Relaxed structures: In3Ga2P5

One point defect at a time was put into In3Ga2P5: Ga-on-P antisite (site 3 of 3); In vacancy (site 2 of 2). The perfect cell has 30 atoms. Its lattice was held, and the atoms relaxed.

A neutral Ga-on-P antisite (site 3 of 3) in In3Ga2P5 (C2), 30-atom cell, relaxed in r2SCAN:
30
Lattice="6.3968 0 -6.3576 6.4241 0 6.3849 -0.0137 -8.5913 -6.3713" pbc="T T T"
In 5.083 -6.865 -10.146
P 5.663 -8.417 -8.223
Ga 10.174 -6.873 -7.495
P 2.005 -8.301 -6.996
P 8.428 -5.411 -6.861
In 6.397 -6.868 -6.358
In 6.397 -1.144 -6.358
P 4.366 -5.411 -5.854
P 10.788 -8.301 -5.719
Ga 2.62 -6.873 -5.22
Ga 8.975 -3.981 -5.068
P 7.131 -8.417 -4.492
P 0.758 -5.558 -4.485
P 7.124 -2.667 -4.448
In 5.054 -4.028 -3.824
Ga 3.198 -8.011 -3.179
P 9.609 -5.254 -3.165
P 3.198 -2.403 -3.179
In 7.71 -6.865 -2.57
In 1.343 -4.028 -2.534
In 7.751 -1.183 -2.473
P 5.639 -5.558 -1.873
P 12.093 -2.667 -1.882
Ga 10.243 -3.981 -1.263
Ga 3.797 -1.138 -1.265
P 8.469 -2.602 -0.5
In 6.41 -4.028 0.014
P 4.352 -2.602 0.527
Ga 9.024 -1.138 1.292
In 5.07 -1.183 2.5

A neutral Ga-on-P antisite (site 3 of 3) in In3Ga2P5 (C2), 30-atom cell, relaxed in PBEsol:
30
Lattice="6.3735 0 -6.3364 6.3988 0 6.3617 -0.0127 -8.5522 -6.3491" pbc="T T T"
In 5.069 -6.832 -10.106
P 5.639 -8.378 -8.191
Ga 10.146 -6.848 -7.465
P 1.988 -8.267 -6.978
P 8.4 -5.39 -6.843
In 6.373 -6.833 -6.336
In 6.373 -1.149 -6.336
P 4.347 -5.39 -5.83
P 10.759 -8.267 -5.695
Ga 2.601 -6.848 -5.208
Ga 8.943 -3.963 -5.05
P 7.108 -8.378 -4.482
P 0.755 -5.531 -4.472
P 7.095 -2.656 -4.429
In 5.033 -4.012 -3.81
Ga 3.187 -7.978 -3.168
P 9.573 -5.236 -3.156
P 3.187 -2.394 -3.168
In 7.678 -6.832 -2.567
In 1.341 -4.012 -2.527
In 7.717 -1.166 -2.469
P 5.618 -5.531 -1.865
P 12.051 -2.656 -1.883
Ga 10.203 -3.963 -1.261
Ga 3.778 -1.133 -1.258
P 8.435 -2.586 -0.505
In 6.386 -4.002 0.013
P 4.337 -2.586 0.53
Ga 8.994 -1.133 1.284
In 5.056 -1.166 2.495

A neutral Ga-on-P antisite (site 3 of 3) in In3Ga2P5 (C2), 30-atom cell, relaxed in r2SCAN+D3(BJ)-ATM:
30
Lattice="6.3739 0 -6.3333 6.403 0 6.3624 -0.0145 -8.5598 -6.3478" pbc="T T T"
In 5.063 -6.842 -10.105
P 5.652 -8.392 -8.194
Ga 10.123 -6.84 -7.462
P 2.005 -8.27 -6.968
P 8.391 -5.384 -6.831
In 6.374 -6.844 -6.333
In 6.374 -1.134 -6.333
P 4.357 -5.384 -5.835
P 10.743 -8.27 -5.699
Ga 2.625 -6.84 -5.205
Ga 8.941 -3.963 -5.046
P 7.096 -8.392 -4.472
P 0.759 -5.546 -4.467
P 7.099 -2.65 -4.427
In 5.039 -4.011 -3.806
Ga 3.187 -7.969 -3.167
P 9.575 -5.234 -3.152
P 3.187 -2.393 -3.167
In 7.685 -6.842 -2.561
In 1.335 -4.011 -2.528
In 7.745 -1.182 -2.457
P 5.615 -5.546 -1.867
P 12.051 -2.65 -1.877
Ga 10.21 -3.963 -1.259
Ga 3.789 -1.136 -1.26
P 8.438 -2.601 -0.491
In 6.388 -4.024 0.015
P 4.339 -2.601 0.52
Ga 8.988 -1.136 1.289
In 5.032 -1.182 2.486

A neutral In vacancy (site 2 of 2) in In3Ga2P5 (C2), 30-atom cell, spin-polarized, relaxed in r2SCAN:
29
Lattice="6.3968 0 -6.3576 6.4241 0 6.3849 -0.0137 -8.5913 -6.3713" pbc="T T T"
P 5.681 -8.41 -8.25
Ga 10.212 -6.847 -7.593
P 2.034 -8.31 -6.918
P 8.417 -5.444 -6.89
In 6.363 -1.164 -6.436
In 6.392 -6.946 -6.292
P 10.746 -8.298 -5.779
P 4.389 -5.415 -5.833
Ga 2.626 -6.854 -5.141
Ga 9 -4.001 -5.072
P 7.133 -2.668 -4.499
P 7.014 -8.523 -4.398
P 0.762 -5.553 -4.45
In 11.49 -6.872 -3.801
In 5.078 -4.012 -3.813
P 3.185 -8.066 -3.17
P 9.596 -5.275 -3.156
P 3.207 -2.407 -3.16
In 7.715 -6.93 -2.55
In 1.279 -3.969 -2.512
In 7.778 -1.162 -2.544
P 12.042 -2.565 -2.03
P 5.683 -5.529 -1.853
Ga 10.272 -3.951 -1.282
Ga 3.832 -1.138 -1.229
P 8.485 -2.571 -0.532
In 6.458 -4.003 0.047
P 4.385 -2.611 0.56
Ga 8.96 -1.117 1.314

A neutral In vacancy (site 2 of 2) in In3Ga2P5 (C2), 30-atom cell, spin-polarized, relaxed in PBEsol (doubtful):
29
Lattice="6.3735 0 -6.3364 6.3988 0 6.3617 -0.0127 -8.5522 -6.3491" pbc="T T T"
P 5.673 -8.374 -8.219
Ga 10.155 -6.86 -7.639
P 2.021 -8.276 -6.905
P 8.396 -5.415 -6.88
In 6.325 -1.176 -6.444
In 6.391 -6.92 -6.248
P 10.693 -8.262 -5.772
P 4.368 -5.405 -5.814
Ga 2.62 -6.866 -5.074
Ga 9.018 -3.948 -5.078
P 7.109 -2.653 -4.495
P 6.883 -8.545 -4.359
P 0.758 -5.516 -4.442
In 11.45 -6.841 -3.793
In 5.054 -3.993 -3.804
P 3.371 -8.18 -3.238
P 9.548 -5.256 -3.155
P 3.187 -2.393 -3.13
In 7.664 -6.911 -2.571
In 7.798 -1.114 -2.562
In 1.233 -3.931 -2.494
P 11.938 -2.493 -2.125
P 5.654 -5.499 -1.84
Ga 10.241 -3.928 -1.279
Ga 3.841 -1.166 -1.166
P 8.432 -2.557 -0.534
In 6.366 -3.941 0.063
P 4.422 -2.454 0.76
Ga 8.894 -1.096 1.318

A neutral In vacancy (site 2 of 2) in In3Ga2P5 (C2), 30-atom cell, spin-polarized, relaxed in r2SCAN+D3(BJ)-ATM:
29
Lattice="6.3739 0 -6.3333 6.403 0 6.3624 -0.0145 -8.5598 -6.3478" pbc="T T T"
P 5.666 -8.379 -8.218
Ga 10.176 -6.826 -7.57
P 2.025 -8.281 -6.894
P 8.388 -5.422 -6.865
In 6.333 -1.163 -6.424
In 6.375 -6.923 -6.261
P 10.702 -8.269 -5.756
P 4.376 -5.394 -5.815
Ga 2.622 -6.833 -5.122
Ga 8.976 -3.982 -5.054
P 7.106 -2.659 -4.488
P 6.96 -8.51 -4.372
P 0.763 -5.536 -4.43
In 11.451 -6.848 -3.785
In 5.058 -3.998 -3.797
P 3.202 -8.055 -3.169
P 9.559 -5.258 -3.144
P 3.195 -2.397 -3.141
In 7.683 -6.91 -2.546
In 1.266 -3.948 -2.5
In 7.759 -1.157 -2.54
P 11.985 -2.539 -2.052
P 5.664 -5.506 -1.842
Ga 10.238 -3.934 -1.279
Ga 3.826 -1.137 -1.212
P 8.455 -2.56 -0.527
In 6.433 -3.983 0.055
P 4.381 -2.581 0.593
Ga 8.919 -1.109 1.316
